Relaxed structures: WMoS4

Sheets with different numbers of (100) layers were taken from layered WMoS4, stacked as in the bulk. Indices refer to the conventional cell of the ordered crystal (Pmma). On the hexagonal axes of the simpler crystal in which Mo and W aren't told apart, (100) is of the type {0001}. Each sheet stands free in vacuum, and its atoms and in-plane lattice relaxed.

A sheet of WMoS4 (Pmma), 3 layers, relaxed in PBE+D3(BJ) (VASP):
18
Lattice="3.1531 0 0 0 5.4616 0 0 0 28.2382" pbc="T T F"
S 0 0.909 6.476
S 1.577 3.64 6.476
Mo 1.577 1.815 8.048
W 0 4.555 8.048
S 0 0.909 9.618
S 1.577 3.64 9.618
S 1.577 1.822 12.55
S 0 4.552 12.549
W 0 0.906 14.119
Mo 1.577 3.647 14.119
S 1.577 1.822 15.689
S 0 4.552 15.689
S 0 0.909 18.62
S 1.577 3.64 18.62
Mo 1.577 1.815 20.19
W 0 4.555 20.19
S 0 0.909 21.762
S 1.577 3.64 21.762
